Monoclinic BaCa7Pb16 from first principles

BaCa7Pb16 was derived from BaSi2 (Pnma) by replacing Si by Pb, then replacing 87.5% of the Ba by Ca in an ordered pattern.

The geometry is from r2SCAN (500 eV cutoff) under symmetry constraints. Values from the hybrid HSE06 and PBEsol follow a separate relaxation.

Computing times, on virtual CPUs of a shared AMD EPYC server
Method | k-points | One run
r2SCAN | 3×4×3 | 3.6 min on 4 CPUs
PBEsol | 3×4×3 | 2.5 min on 2 CPUs
HSE06 | 3×4×3 | 2.8 min on 16 CPUs
HISS | 3×4×3 | 4.2 min on 12 CPUs
One run is the wall time to compute the 24-atom cell from scratch, at fixed geometry with those k-points, plus any analysis of its bands, orbitals and charges, which differs between methods.

HSE06 tends to make a metal's bands too wide and its moments too large, so a GGA is often nearer to measurement. The density of states is a broadened average over interpolated bands, and can be 20% or more from the value at the Fermi level itself.

data_BaCa7Pb16
_symmetry_space_group_name_H-M 'Pm'
_symmetry_Int_Tables_number 6
_cell_length_a 9.258
_cell_length_b 7.038
_cell_length_c 11.745
_cell_angle_alpha 90
_cell_angle_beta 92.54
_cell_angle_gamma 90
loop_
_atom_site_label
_atom_site_fract_x
_atom_site_fract_y
_atom_site_fract_z
Pb1 0.6439 0 0.9364
Pb2 0.3708 0.5 0.0881
Pb3 0.8405 0.5 0.4051
Pb4 0.1729 0 0.5608
Pb5 0.9943 0 0.1404
Pb6 0.0132 0.5 0.8295
Pb7 0.4909 0.5 0.6505
Pb8 0.4603 0 0.398
Pb9 0.6941 0.2513 0.1588
Pb10 0.3337 0.263 0.865
Pb11 0.7933 0.2759 0.6341
Pb12 0.1743 0.2434 0.3386
Ca1 0.5054 0 0.6767
Ca2 0.4912 0.5 0.3626
Ca3 0.0143 0.5 0.1174
Ba1 0.9967 0 0.8363
Ca4 0.8403 0 0.4008
Ca5 0.1379 0.5 0.5797
Ca6 0.6712 0.5 0.9037
Ca7 0.3653 0 0.1209

Method | Formation energy (eV/atom) | Volume per atom (Å³) | Density of states within 0.4 eV of E_F (states/eV per atom)
r2SCAN | −0.451 | 31.86 | 0.42
HSE06 | −0.381 | 32.03 | 0.37
PBEsol | −0.379 | 30.53 | 0.48

It has no band gap in r2SCAN, and the states at the Fermi level are mainly Pb p. It has none in HSE06 or HISS either.

At 0 K, the machine-learned potential PET-MAD-S 1.6 finds no imaginary vibration in a supercell of 48 atoms.